Hf3Co3GeSi2 (P-6)

This crystal was modelled from Ti3Co3GeSi2 (P-6; itself made from TiCoSi by substitution) by replacing Ti by Hf.

Method
The geometry is from LDA (GPAW, 650 eV cutoff) under symmetry constraints. Values from the machine-learned potential SevenNet-l3i5 and r2SCAN (VASP) follow a separate relaxation.

Computing times, on virtual CPUs of a shared server
Method | k-points | One run
LDA (GPAW) | 6×6×9 | 82 s on 4 CPUs
r2SCAN (VASP) | 6×6×9 | not given
SevenNet-l3i5 | n/a | under 1 s on 1 CPU
One run is the wall time to compute the 9-atom cell from scratch, at fixed geometry with those k-points, plus any analysis of its bands, orbitals and charges, which differs between methods.

The density of states is a broadened average over interpolated bands, and can be 20% or more from the value at the Fermi level itself. The properties listed below are for a state with no moment on Co.

Structure
The crystal is hexagonal (P-6). Its primitive cell in extended XYZ format, in Å:
9
Lattice="5.3672 3.0988 0 -5.3672 3.0988 0 0 0 3.763" pbc="T T T"
Si -1.789 3.099 0
Si 1.789 3.099 1.881
Hf -3.554 3.563 1.881
Hf -1.308 1.338 1.881
Hf -0.504 4.396 1.881
Co 0.497 2.406 0
Co 1.835 4.564 0
Co 3.035 2.326 0
Ge 0 0 0

Stability
At 0 K, SevenNet-l3i5 finds no imaginary vibration in a supercell of 72 atoms.

Properties
Formation energy (eV/atom): LDA gives −0.840, SevenNet-l3i5 gives −0.781, r2SCAN gives −0.702
Volume per atom (Å³): LDA gives 13.91, SevenNet-l3i5 gives 14.69, r2SCAN gives 14.38
Bulk modulus (GPa): SevenNet-l3i5 gives 177
Density of states at E_F (states/eV per atom): LDA gives 0.66, r2SCAN gives 0.61

It has no band gap in LDA, and the states at the Fermi level are mainly Co d and Hf d.